Relaxed structures: HfNb3O8

Biaxial strain was applied to HfNb3O8 in the (010) plane. Positive strain is tensile. Indices refer to the conventional cell of the ordered crystal (Immm). On the tetragonal axes of the simpler crystal in which Nb and Hf aren't told apart, (010) is of the type {110}. The atoms and the rest of the lattice relaxed, so that the only stress is the imposed one.

HfNb3O8 (Immm), unstable to distortion according to a learned potential, relaxed in r2SCAN (VASP):
{"group": "Immm", "cell": {"a": 6.056, "b": 6.815, "c": 6.966}, "sites": [["Hf", "2a", 0, 0, 0], ["Nb", "2b", 0, 0.5, 0.5], ["Nb", "4f", 0.2311, 0.5, 0], ["O", "4i", 0, 0, 0.3008], ["O", "4j", 0, 0.5, 0.2189], ["O", "8n", 0.2436, 0.2954, 0.5]]}

HfNb3O8 (Immm), +1.2% biaxial strain in the (010) plane, relaxed in r2SCAN (VASP):
{"group": "Immm", "cell": {"a": 6.129, "b": 6.773, "c": 7.049}, "sites": [["Hf", "2a", 0, 0, 0], ["Nb", "2b", 0, 0.5, 0.5], ["Nb", "4f", 0.2297, 0.5, 0], ["O", "4i", 0, 0, 0.3009], ["O", "4j", 0, 0.5, 0.2191], ["O", "8n", 0.2435, 0.2974, 0.5]]}

HfNb3O8 (Immm), +1.2% biaxial strain in the (010) plane, relaxed in PBE (VASP):
{"group": "Immm", "cell": {"a": 6.189, "b": 6.827, "c": 7.051}, "sites": [["Hf", "2a", 0, 0, 0], ["Nb", "2b", 0, 0.5, 0.5], ["Nb", "4f", 0.2393, 0.5, 0], ["O", "4i", 0, 0, 0.3022], ["O", "4j", 0, 0.5, 0.2097], ["O", "8n", 0.2434, 0.2987, 0.5]]}

HfNb3O8 (Immm), +2.4% biaxial strain in the (010) plane, relaxed in r2SCAN (VASP):
{"group": "Immm", "cell": {"a": 6.201, "b": 6.732, "c": 7.133}, "sites": [["Hf", "2a", 0, 0, 0], ["Nb", "2b", 0, 0.5, 0.5], ["Nb", "4f", 0.2283, 0.5, 0], ["O", "4i", 0, 0, 0.3006], ["O", "4j", 0, 0.5, 0.2191], ["O", "8n", 0.2432, 0.2992, 0.5]]}

HfNb3O8 (Immm), +2.4% biaxial strain in the (010) plane, relaxed in PBE (VASP):
{"group": "Immm", "cell": {"a": 6.262, "b": 6.788, "c": 7.134}, "sites": [["Hf", "2a", 0, 0, 0], ["Nb", "2b", 0, 0.5, 0.5], ["Nb", "4f", 0.2382, 0.5, 0], ["O", "4i", 0, 0, 0.3028], ["O", "4j", 0, 0.5, 0.2094], ["O", "8n", 0.2435, 0.3002, 0.5]]}

HfNb3O8 (Immm), +3.6% biaxial strain in the (010) plane, relaxed in r2SCAN (VASP):
{"group": "Immm", "cell": {"a": 6.274, "b": 6.691, "c": 7.216}, "sites": [["Hf", "2a", 0, 0, 0], ["Nb", "2b", 0, 0.5, 0.5], ["Nb", "4f", 0.2267, 0.5, 0], ["O", "4i", 0, 0, 0.2999], ["O", "4j", 0, 0.5, 0.2189], ["O", "8n", 0.2426, 0.3007, 0.5]]}

HfNb3O8 (Immm), +3.6% biaxial strain in the (010) plane, relaxed in PBE (VASP):
{"group": "Immm", "cell": {"a": 6.335, "b": 6.75, "c": 7.218}, "sites": [["Hf", "2a", 0, 0, 0], ["Nb", "2b", 0, 0.5, 0.5], ["Nb", "4f", 0.2368, 0.5, 0], ["O", "4i", 0, 0, 0.3033], ["O", "4j", 0, 0.5, 0.2092], ["O", "8n", 0.2435, 0.3016, 0.5]]}

HfNb3O8 (Immm), +3.6% biaxial strain in the (010) plane, other dimensions held, relaxed in r2SCAN (VASP):
{"group": "Immm", "cell": {"a": 6.274, "b": 6.815, "c": 7.216}, "sites": [["Hf", "2a", 0, 0, 0], ["Nb", "2b", 0, 0.5, 0.5], ["Nb", "4f", 0.2284, 0.5, 0], ["O", "4i", 0, 0, 0.3017], ["O", "4j", 0, 0.5, 0.2185], ["O", "8n", 0.2438, 0.3005, 0.5]]}

HfNb3O8 (Immm), +3.6% biaxial strain in the (010) plane, other dimensions held, relaxed in PBE (VASP):
{"group": "Immm", "cell": {"a": 6.335, "b": 6.866, "c": 7.218}, "sites": [["Hf", "2a", 0, 0, 0], ["Nb", "2b", 0, 0.5, 0.5], ["Nb", "4f", 0.2398, 0.5, 0], ["O", "4i", 0, 0, 0.3045], ["O", "4j", 0, 0.5, 0.2066], ["O", "8n", 0.2441, 0.3017, 0.5]]}
